Relaxed structures: CaAgAsO4

One point defect at a time was put into CaAgAsO4: O vacancy (site 2 of 2); As-on-Ag antisite. The perfect cell has 28 atoms. Its lattice was held, and the atoms relaxed.

CaAgAsO4 (Cmcm), relaxed in HSE06:
{"group": "Cmcm", "cell": {"a": 5.879, "b": 9.442, "c": 7.083}, "sites": [["Ag", "4c", 0, 0.3158, 0.25], ["As", "4c", 0, 0.3463, 0.75], ["Ca", "4a", 0, 0, 0], ["O", "8f", 0, 0.2413, 0.5592], ["O", "8g", 0.2321, 0.4544, 0.75]]}

A neutral O vacancy (site 2 of 2) in CaAgAsO4 (Cmcm), 28-atom cell, relaxed in HSE06:
27
Lattice="-5.8787 0 0 2.9394 -4.7212 7.0833 -2.9394 4.7212 7.0833" pbc="T T T"
O -4.266 -0.423 1.739
O -1.549 -0.473 1.758
Ca -5.775 -0.067 3.426
O -0.046 -2.308 3.962
O -2.977 2.417 3.992
As 0.006 -3.306 5.312
Ag -2.565 -1.234 5.312
O -4.709 0.713 5.312
As -3.044 1.326 5.312
Ag -5.954 2.886 5.312
O -2.977 2.417 6.633
O -0.046 -2.308 6.663
Ca -5.775 -0.067 7.199
O -2.959 -2.328 7.337
O -5.92 2.162 7.656
As -2.924 -1.476 8.786
Ag -2.901 1.731 8.793
Ag 0.038 -2.99 8.915
O -1.549 -0.473 8.867
O -4.266 -0.423 8.886
As -5.863 3.245 8.922
O -2.981 -2.559 10.053
O -5.898 2.393 10.371
Ca 0.001 -0.009 10.667
O -4.274 0.362 12.396
O -1.567 0.413 12.396
Ca 0.001 -0.009 14.125

A neutral O vacancy (site 2 of 2) in CaAgAsO4 (Cmcm), 28-atom cell, relaxed in PBEsol:
27
Lattice="-5.8335 0 0 2.9167 -4.6954 6.9952 -2.9167 4.6954 6.9952" pbc="T T T"
O -4.248 -0.387 1.712
O -1.53 -0.417 1.749
Ca -5.74 -0.072 3.396
O -0.06 -2.313 3.885
O -2.888 2.401 3.916
As 0.001 -3.327 5.246
Ag -2.499 -1.192 5.246
O -4.681 0.728 5.246
As -2.985 1.296 5.246
Ag -6.049 2.799 5.246
O -0.06 -2.313 6.608
O -2.888 2.401 6.577
Ca -5.74 -0.072 7.097
O -2.944 -2.308 7.194
O -5.836 2.151 7.539
As -2.899 -1.456 8.666
O -1.53 -0.417 8.744
Ag -2.896 1.746 8.692
Ag 0.021 -2.949 8.796
O -4.248 -0.387 8.78
As -5.816 3.239 8.822
O -2.919 -2.544 9.949
O -5.861 2.387 10.294
Ca -0.007 -0.013 10.522
O -4.262 0.298 12.242
O -1.546 0.354 12.242
Ca -0.007 -0.013 13.962

A neutral O vacancy (site 2 of 2) in CaAgAsO4 (Cmcm), 28-atom cell, relaxed in r2SCAN:
27
Lattice="-5.836 0 0 2.918 -4.7065 7.0671 -2.918 4.7065 7.0671" pbc="T T T"
O -4.249 -0.403 1.729
O -1.534 -0.452 1.76
Ca -5.742 -0.062 3.431
O -0.06 -2.303 3.945
O -2.934 2.408 3.977
As -0.002 -3.304 5.3
Ag -2.532 -1.26 5.3
O -4.642 0.682 5.3
As -2.973 1.307 5.3
Ag -5.919 2.859 5.3
O -2.934 2.408 6.624
O -0.06 -2.303 6.656
Ca -5.742 -0.062 7.17
O -2.954 -2.329 7.321
O -5.864 2.167 7.614
As -2.908 -1.466 8.771
O -1.534 -0.452 8.841
Ag -2.887 1.748 8.78
Ag 0.031 -2.959 8.888
O -4.249 -0.403 8.872
As -5.826 3.241 8.896
O -2.946 -2.539 10.053
O -5.872 2.378 10.347
Ca -0.003 -0.012 10.635
O -4.262 0.344 12.367
O -1.554 0.395 12.367
Ca -0.003 -0.012 14.099

A neutral As-on-Ag antisite in CaAgAsO4 (Cmcm), 28-atom cell, spin-polarized, relaxed in HSE06:
{"group": "Imm2", "cell": {"a": 5.879, "b": 14.167, "c": 9.442}, "sites": [["Ag", "2b", 0, 0.5, 0.3087], ["Ag", "4d", 0, 0.2478, 0.686], ["As", "2a", 0, 0, 0.2972], ["As", "2a", 0, 0, 0.6623], ["As", "2b", 0, 0.5, 0.6456], ["As", "4d", 0, 0.2478, 0.3492], ["Ca", "4d", 0, 0.1248, 0.0017], ["Ca", "4d", 0, 0.3767, 0.9972], ["O", "4c", 0.2263, 0.5, 0.5322], ["O", "4c", 0.241, 0, 0.563], ["O", "4d", 0, 0.0962, 0.7656], ["O", "4d", 0, 0.1474, 0.2513], ["O", "4d", 0, 0.3373, 0.2351], ["O", "4d", 0, 0.4039, 0.7499], ["O", "8e", 0.2326, 0.249, 0.456]]}

A neutral As-on-Ag antisite in CaAgAsO4 (Cmcm), 28-atom cell, spin-polarized, relaxed in PBEsol:
{"group": "Imm2", "cell": {"a": 5.833, "b": 13.99, "c": 9.391}, "sites": [["Ag", "2b", 0, 0.5, 0.3075], ["Ag", "4d", 0, 0.2482, 0.6885], ["As", "2a", 0, 0, 0.2964], ["As", "2a", 0, 0, 0.6592], ["As", "2b", 0, 0.5, 0.6455], ["As", "4d", 0, 0.2497, 0.3507], ["Ca", "4d", 0, 0.1248, 0.0015], ["Ca", "4d", 0, 0.3761, 0.9971], ["O", "4c", 0.2286, 0.5, 0.5288], ["O", "4c", 0.2424, 0, 0.5563], ["O", "4d", 0, 0.0984, 0.7643], ["O", "4d", 0, 0.1481, 0.2489], ["O", "4d", 0, 0.3423, 0.2366], ["O", "4d", 0, 0.4015, 0.7513], ["O", "8e", 0.2346, 0.2498, 0.4608]]}

A neutral As-on-Ag antisite in CaAgAsO4 (Cmcm), 28-atom cell, spin-polarized, relaxed in r2SCAN:
{"group": "Imm2", "cell": {"a": 5.836, "b": 14.134, "c": 9.413}, "sites": [["Ag", "2b", 0, 0.5, 0.3066], ["Ag", "4d", 0, 0.2478, 0.6879], ["As", "2a", 0, 0, 0.2978], ["As", "2a", 0, 0, 0.6624], ["As", "2b", 0, 0.5, 0.6443], ["As", "4d", 0, 0.2485, 0.3497], ["Ca", "4d", 0, 0.1249, 0.0025], ["Ca", "4d", 0, 0.3766, 0.9963], ["O", "4c", 0.2279, 0.5, 0.5296], ["O", "4c", 0.243, 0, 0.5622], ["O", "4d", 0, 0.0969, 0.766], ["O", "4d", 0, 0.1478, 0.2506], ["O", "4d", 0, 0.3386, 0.2349], ["O", "4d", 0, 0.4032, 0.7492], ["O", "8e", 0.2341, 0.2494, 0.4578]]}
